Relaxed structures: WMoS3Se

In a sheet of WMoS3Se, one Se atom in 6 was replaced by Br or Sb. All runs used one cell of 36 atoms, in which the atoms and the in-plane lattice relaxed.

A sheet of WMoS3Se, relaxed in r2SCAN+rVV10+SOC (our DFT code):
36
Lattice="0 -11.089 0 9.6053 5.5445 0 0 0 16.323" pbc="T T F"
S 1.601 -10.16 6.523
S 1.601 -4.615 6.523
S 4.803 -4.615 6.523
S 8.004 -4.615 6.523
S 4.803 0.929 6.523
S 8.004 0.929 6.523
S 0 -7.398 6.552
S 3.202 -7.398 6.552
S 0 -1.853 6.552
S 3.202 -1.853 6.552
S 6.404 -1.853 6.552
S 6.404 3.691 6.552
W 0 -9.248 8.078
Mo 1.601 -6.46 8.084
Mo 4.803 -6.46 8.084
Mo 8.004 -6.46 8.084
W 0 -3.704 8.078
W 3.202 -3.704 8.078
W 6.404 -3.704 8.078
Mo 1.601 -0.916 8.084
Mo 4.803 -0.916 8.084
Mo 8.004 -0.916 8.084
W 3.202 1.841 8.078
W 6.404 1.841 8.078
S 1.601 -10.16 9.622
S 1.601 -4.616 9.622
S 4.803 -4.616 9.622
S 8.004 -4.616 9.622
S 4.803 0.929 9.622
S 8.004 0.929 9.622
Se 0 -7.394 9.793
Se 3.202 -7.394 9.793
Se 0 -1.849 9.793
Se 3.202 -1.849 9.793
Se 6.404 -1.849 9.793
Se 6.404 3.695 9.793

Br substituting for Se in a sheet of WMoS3Se, 1 in 6, relaxed in r2SCAN (our DFT code):
36
Lattice="0 -11.1695 0 9.6741 5.5848 0 0 0 16.323" pbc="T T F"
S 1.599 -10.237 6.521
S 1.624 -4.655 6.523
S 8.075 -4.652 6.521
S 4.843 -4.642 6.523
S 4.831 0.943 6.523
S 8.05 0.93 6.523
S 0 -7.447 6.611
S 3.223 -7.443 6.559
S 0 -1.881 6.561
S 3.224 -1.865 6.557
S 6.451 -1.858 6.559
S 6.45 3.719 6.557
W 0 -9.357 8.073
Mo 1.646 -6.481 8.087
Mo 4.837 -6.494 8.078
Mo 8.068 -6.503 8.078
W 0 -3.753 8.073
W 3.23 -3.735 8.073
W 6.458 -3.734 8.073
Mo 1.606 -0.918 8.078
Mo 4.837 -0.91 8.078
Mo 8.028 -0.896 8.087
W 6.444 1.849 8.073
W 3.216 1.851 8.073
S 8.058 -4.663 9.611
S 1.627 -4.635 9.615
S 4.844 -4.643 9.607
S 1.616 0.922 9.611
S 4.83 0.942 9.607
S 8.047 0.95 9.615
Se 3.249 -7.449 9.781
Se 0 -1.878 9.775
Se 3.222 -1.862 9.778
Se 6.425 -1.864 9.781
Se 6.452 3.722 9.778
Br 0 -7.454 9.891

Br substituting for Se in a sheet of WMoS3Se, 1 in 6, relaxed in PBEsol (our DFT code):
36
Lattice="0 -10.9914 0 9.5256 5.4957 0 0 0 16.323" pbc="T T F"
S 1.574 -10.074 6.511
S 3.17 -7.319 6.542
S 1.6 -4.583 6.512
S 4.769 -4.574 6.515
S 7.952 -4.578 6.511
S 0 -1.847 6.543
S 3.173 -1.829 6.542
S 6.355 -1.824 6.542
S 4.756 0.922 6.515
S 7.926 0.913 6.512
S 6.353 3.666 6.542
S 0 -7.323 6.583
W 0 -9.196 8.074
W 3.162 -9.163 8.073
Mo 1.613 -6.384 8.082
Mo 4.76 -6.401 8.076
Mo 7.948 -6.4 8.076
W 0 -3.693 8.073
W 3.178 -3.671 8.073
W 6.363 -3.668 8.073
Mo 1.577 -0.904 8.076
Mo 4.766 -0.906 8.076
Mo 7.912 -0.889 8.082
W 6.347 1.825 8.073
S 1.602 -4.562 9.631
S 4.77 -4.573 9.617
S 7.936 -4.589 9.628
S 1.589 0.907 9.628
S 4.755 0.922 9.617
S 7.924 0.933 9.631
Se 3.192 -7.325 9.798
Se 0 -1.849 9.792
Se 3.169 -1.83 9.795
Se 6.333 -1.83 9.798
Se 6.357 3.666 9.795
Br 0 -7.347 9.907

Br substituting for Se in a sheet of WMoS3Se, 1 in 6, relaxed in r2SCAN+rVV10+SOC (our DFT code):
36
Lattice="0 -11.1179 0 9.6293 5.559 0 0 0 16.323" pbc="T T F"
S 1.593 -10.19 6.517
S 1.616 -4.633 6.519
S 4.821 -4.621 6.52
S 8.036 -4.631 6.517
S 4.809 0.938 6.52
S 8.013 0.926 6.519
S 0 -7.411 6.603
S 3.208 -7.41 6.553
S 0 -1.873 6.555
S 3.209 -1.857 6.552
S 6.421 -1.851 6.553
S 6.42 3.702 6.552
W 0 -9.312 8.071
Mo 1.64 -6.452 8.086
Mo 4.813 -6.466 8.078
Mo 8.031 -6.473 8.078
W 0 -3.735 8.074
W 3.214 -3.718 8.074
W 6.429 -3.715 8.073
Mo 1.598 -0.914 8.078
Mo 4.817 -0.907 8.078
Mo 7.99 -0.893 8.086
W 3.2 1.844 8.073
W 6.415 1.841 8.074
S 1.619 -4.615 9.621
S 4.822 -4.622 9.611
S 8.022 -4.641 9.616
S 1.608 0.918 9.616
S 4.808 0.937 9.611
S 8.01 0.944 9.621
Se 3.234 -7.415 9.786
Se 0 -1.869 9.779
Se 3.207 -1.853 9.783
Se 6.395 -1.856 9.786
Se 6.422 3.706 9.783
Br 0 -7.417 9.897

Br substituting for Se in a sheet of WMoS3Se, 1 in 6, relaxed in HSE06 (VASP):
36
Lattice="0 -11.0464 0 9.57 5.5232 0 0 0 16.323" pbc="T T F"
S 1.583 -10.127 6.524
S 1.607 -4.606 6.527
S 4.791 -4.595 6.526
S 7.987 -4.603 6.524
S 4.779 0.928 6.526
S 7.963 0.917 6.527
S 0 -7.36 6.607
S 3.19 -7.358 6.561
S 0 -1.858 6.564
S 3.189 -1.841 6.56
S 6.38 -1.835 6.561
S 6.381 3.682 6.56
W 0 -9.251 8.071
Mo 1.632 -6.411 8.087
Mo 4.783 -6.424 8.078
Mo 7.982 -6.43 8.078
W 0 -3.713 8.074
W 3.195 -3.694 8.073
W 6.389 -3.692 8.074
Mo 1.588 -0.907 8.078
Mo 4.787 -0.901 8.078
Mo 7.938 -0.888 8.087
W 3.181 1.832 8.074
W 6.375 1.829 8.073
S 1.61 -4.586 9.616
S 4.792 -4.595 9.606
S 7.972 -4.614 9.61
S 1.598 0.909 9.61
S 4.778 0.928 9.606
S 7.96 0.937 9.616
Se 3.216 -7.365 9.78
Se 0 -1.855 9.77
Se 3.187 -1.839 9.775
Se 6.354 -1.842 9.78
Se 6.383 3.684 9.775
Br 0 -7.367 9.875

Sb substituting for Se in a sheet of WMoS3Se, 1 in 6, relaxed in r2SCAN (our DFT code):
36
Lattice="0 -11.1382 0 9.6417 5.5691 0 0 0 16.323" pbc="T T F"
S 3.216 -7.43 6.545
S 1.61 -4.633 6.513
S 4.823 -4.635 6.521
S 8.032 -4.639 6.51
S 3.216 -1.861 6.546
S 6.426 -1.861 6.545
S 1.609 0.93 6.51
S 4.819 0.934 6.521
S 8.031 0.936 6.513
S 6.426 3.708 6.546
S 0 -7.426 6.555
S 0 -1.863 6.55
W 0 -9.282 8.06
Mo 1.598 -6.491 8.07
Mo 4.82 -6.49 8.077
Mo 8.032 -6.488 8.074
W 0 -3.728 8.067
W 3.214 -3.719 8.069
W 6.435 -3.718 8.067
Mo 1.61 -0.918 8.074
Mo 4.822 -0.921 8.077
Mo 8.043 -0.922 8.07
W 6.428 1.85 8.069
W 3.207 1.851 8.067
S 1.601 -10.201 9.607
S 1.604 -4.64 9.609
S 4.825 -4.634 9.608
S 8.041 -4.632 9.607
S 4.817 0.935 9.608
S 8.038 0.929 9.609
Se 3.203 -7.43 9.786
Se 0 -1.863 9.777
Se 3.215 -1.858 9.784
Se 6.438 -1.861 9.786
Se 6.427 3.712 9.784
Sb 0 -7.426 10.13

Sb substituting for Se in a sheet of WMoS3Se, 1 in 6, relaxed in PBEsol (our DFT code):
36
Lattice="0 -10.9884 0 9.515 5.4942 0 0 0 16.323" pbc="T T F"
S 0 -7.323 6.537
S 3.175 -7.324 6.535
S 1.592 -4.576 6.506
S 4.76 -4.575 6.515
S 7.929 -4.582 6.503
S 0 -1.835 6.544
S 3.174 -1.832 6.54
S 6.34 -1.829 6.535
S 1.586 0.912 6.503
S 4.755 0.919 6.515
S 7.923 0.919 6.506
S 6.341 3.662 6.54
W 0 -9.155 8.056
W 3.162 -9.161 8.067
Mo 1.576 -6.406 8.064
Mo 4.757 -6.401 8.076
Mo 7.927 -6.4 8.073
W 0 -3.68 8.067
W 3.172 -3.67 8.071
W 6.353 -3.667 8.067
Mo 1.588 -0.906 8.073
Mo 4.758 -0.907 8.076
Mo 7.939 -0.912 8.064
W 6.343 1.824 8.071
S 1.577 -10.064 9.617
S 1.58 -4.585 9.618
S 4.763 -4.574 9.619
S 7.938 -4.569 9.617
S 4.752 0.92 9.619
S 7.935 0.909 9.618
Se 3.159 -7.326 9.794
Se 6.343 -7.323 9.792
Se 0 -1.836 9.786
Se 3.172 -1.829 9.792
Se 6.356 -1.832 9.794
Sb 0 -7.323 10.141

Sb substituting for Se in a sheet of WMoS3Se, 1 in 6, relaxed in r2SCAN+rVV10+SOC (our DFT code):
36
Lattice="0 -11.1005 0 9.6026 5.5502 0 0 0 16.323" pbc="T T F"
S 3.198 -7.406 6.544
S 1.603 -4.613 6.506
S 4.804 -4.619 6.522
S 7.998 -4.622 6.51
S 0 -1.855 6.543
S 3.205 -1.855 6.543
S 6.405 -1.856 6.544
S 1.605 0.928 6.51
S 4.799 0.931 6.522
S 8 0.937 6.506
S 6.397 3.696 6.543
S 0 -7.403 6.551
W 0 -9.257 8.066
Mo 1.585 -6.457 8.066
Mo 4.798 -6.468 8.076
Mo 7.999 -6.468 8.072
W 0 -3.712 8.065
W 3.198 -3.707 8.071
W 6.413 -3.712 8.072
Mo 1.603 -0.917 8.072
Mo 4.805 -0.918 8.076
Mo 8.018 -0.907 8.066
W 3.19 1.838 8.072
W 6.405 1.844 8.071
S 1.594 -10.17 9.614
S 1.593 -4.62 9.612
S 4.803 -4.62 9.61
S 8.009 -4.62 9.614
S 4.8 0.93 9.61
S 8.009 0.93 9.612
Se 3.18 -7.404 9.785
Se 0 -1.856 9.778
Se 3.203 -1.851 9.785
Se 6.422 -1.854 9.785
Se 6.4 3.699 9.785
Sb 0 -7.409 10.134
